Relaxed structures: PdSe2

One point defect at a time was put into PdSe2: Se vacancy; Pd vacancy. The perfect cell has 24 atoms. Its lattice was held, and the atoms relaxed.

A neutral Pd vacancy in PdSe2 (Pa-3), 24-atom cell, relaxed in PBEsol (VASP):
{"group": "R-3", "cell": {"a": 8.702, "c": 21.314}, "sites": [["Pd", "3b", 0, 0, 0.5], ["Pd", "9d", 0, 0.5, 0.5], ["Pd", "9e", 0, 0.5, 0], ["Se", "6c", 0, 0, 0.1913], ["Se", "6c", 0, 0, 0.3069], ["Se", "18f", 0.0105, 0.2568, 0.0633], ["Se", "18f", 0.0218, 0.258, 0.5652]]}
